Relaxed structures: AmCl3

Films of AmCl3 with (0001) faces were cut to different thicknesses. Each has the bulk's composition, and bare surfaces. The in-plane lattice was held at the bulk's, and all atoms relaxed.

The (0001) surface of AmCl3 (P63/m), 4.1 Å film, spin-polarized, relaxed in PBEsol:
8
Lattice="7.3339 0 0 -3.6669 6.3513 0 0 0 15.0595" pbc="T T F"
Cl 4.499 0 6.061
Cl 1.418 2.455 6.061
Cl -2.25 3.896 6.061
Am 3.667 2.117 7.53
Am 0 4.234 7.529
Cl 2.835 0 8.999
Cl -1.417 2.455 8.999
Cl 2.249 3.896 8.999

The (0001) surface of AmCl3 (P63/m), 4.1 Å film, spin-polarized, relaxed in LDA+U:
8
Lattice="7.2184 0 0 -3.6092 6.2514 0 0 0 15.0595" pbc="T T F"
Cl 4.566 0 6.123
Cl 1.326 2.297 6.123
Cl -2.283 3.954 6.123
Am 3.609 2.084 7.53
Am 0 4.168 7.529
Cl 2.652 0 8.937
Cl -1.326 2.297 8.937
Cl 2.283 3.955 8.937

The (0001) surface of AmCl3 (P63/m), 6.2 Å film, spin-polarized, relaxed in PBEsol:
12
Lattice="7.3339 0 0 -3.6669 6.3513 0 0 0 17.119" pbc="T T F"
Cl 4.514 0.356 6.299
Cl 1.718 2.264 6.299
Cl 4.768 3.731 6.299
Am 0 4.234 6.742
Am 3.667 2.117 8.559
Cl -0.762 2.314 8.559
Cl 2.043 4.534 8.559
Cl -1.282 5.854 8.559
Am 0 4.234 10.377
Cl 4.514 0.356 10.82
Cl 1.718 2.264 10.82
Cl 4.768 3.731 10.82

The (0001) surface of AmCl3 (P63/m), 6.2 Å film, spin-polarized, relaxed in LDA+U:
12
Lattice="7.2184 0 0 -3.6092 6.2514 0 0 0 17.119" pbc="T T F"
Cl 4.467 0.381 6.304
Cl 1.706 2.192 6.304
Cl 4.655 3.678 6.304
Am 0 4.168 6.714
Am 3.609 2.084 8.559
Cl -0.745 2.25 8.559
Cl 2.033 4.481 8.559
Cl -1.288 5.771 8.559
Am 0 4.168 10.405
Cl 4.467 0.381 10.815
Cl 1.706 2.192 10.815
Cl 4.655 3.678 10.815

The (0001) surface of AmCl3 (P63/m), 8.2 Å film, spin-polarized, relaxed in LDA+U:
16
Lattice="7.2184 0 0 -3.6092 6.2514 0 0 0 19.1785" pbc="T T F"
Cl 4.571 0.345 6.262
Cl 1.623 2.12 6.262
Cl 4.634 3.786 6.262
Am 0 4.168 6.858
Am 3.609 2.084 8.203
Cl -0.825 2.342 8.645
Cl 1.993 4.366 8.645
Cl -1.168 5.795 8.645
Cl 4.777 0.456 10.534
Cl 1.616 1.886 10.534
Cl 4.434 3.909 10.534
Am 0 4.168 10.975
Am 3.609 2.084 12.321
Cl -1.025 2.466 12.916
Cl 1.986 4.131 12.916
Cl -0.962 5.906 12.916
